Relaxed structures: Ta4CoSi

In Ta4CoSi, every Ta atom was replaced by Ti, Mo or Hf. Each began in the structure of Ta4CoSi, and the atoms and the lattice relaxed within its symmetry.

Ta4CoSi (I422), relaxed in GAM (VASP):
{"group": "I422", "cell": {"a": 6.148, "c": 4.961}, "sites": [["Co", "2a", 0, 0, 0], ["Si", "2b", 0, 0, 0.5], ["Ta", "8j", 0.1609, 0.3391, 0.75]]}

Ti4CoSi (I422), relaxed in PBEsol (our DFT code):
{"group": "I422", "cell": {"a": 6.013, "c": 4.874}, "sites": [["Co", "2a", 0, 0, 0], ["Si", "2b", 0, 0, 0.5], ["Ti", "8j", 0.1589, 0.3411, 0.75]]}

Ti4CoSi (I422), relaxed in GAM (VASP):
{"group": "I422", "cell": {"a": 6.016, "c": 4.899}, "sites": [["Co", "2a", 0, 0, 0], ["Si", "2b", 0, 0, 0.5], ["Ti", "8j", 0.1602, 0.3398, 0.75]]}

Mo4CoSi (I422), relaxed in PBEsol (our DFT code):
{"group": "I422", "cell": {"a": 5.912, "c": 4.78}, "sites": [["Co", "2a", 0, 0, 0], ["Mo", "8j", 0.1554, 0.3446, 0.75], ["Si", "2b", 0, 0, 0.5]]}

Mo4CoSi (I422), relaxed in GAM (VASP):
{"group": "I422", "cell": {"a": 5.946, "c": 4.778}, "sites": [["Co", "2a", 0, 0, 0], ["Mo", "8j", 0.1589, 0.3411, 0.75], ["Si", "2b", 0, 0, 0.5]]}

Hf4CoSi (I422), relaxed in PBEsol (our DFT code):
{"group": "I422", "cell": {"a": 6.396, "c": 5.181}, "sites": [["Co", "2a", 0, 0, 0], ["Hf", "8j", 0.1617, 0.3383, 0.75], ["Si", "2b", 0, 0, 0.5]]}

Hf4CoSi (I422), relaxed in GAM (VASP):
{"group": "I422", "cell": {"a": 6.414, "c": 5.25}, "sites": [["Co", "2a", 0, 0, 0], ["Hf", "8j", 0.1635, 0.3365, 0.75], ["Si", "2b", 0, 0, 0.5]]}

Hf4CoSi (I422), held on the lattice of Ta4CoSi, relaxed in r2SCAN (our DFT code):
{"group": "I422", "cell": {"a": 6.155, "c": 4.974}, "sites": [["Co", "2a", 0, 0, 0], ["Hf", "8j", 0.1598, 0.3402, 0.75], ["Si", "2b", 0, 0, 0.5]]}

Hf4CoSi (I422), held on the lattice of Ta4CoSi, relaxed in PBEsol (our DFT code):
{"group": "I422", "cell": {"a": 6.125, "c": 4.948}, "sites": [["Co", "2a", 0, 0, 0], ["Hf", "8j", 0.1596, 0.3404, 0.75], ["Si", "2b", 0, 0, 0.5]]}

Hf4CoSi (I422), held on the lattice of Ta4CoSi, relaxed in GAM (VASP):
{"group": "I422", "cell": {"a": 6.148, "c": 4.96}, "sites": [["Co", "2a", 0, 0, 0], ["Hf", "8j", 0.1606, 0.3394, 0.75], ["Si", "2b", 0, 0, 0.5]]}
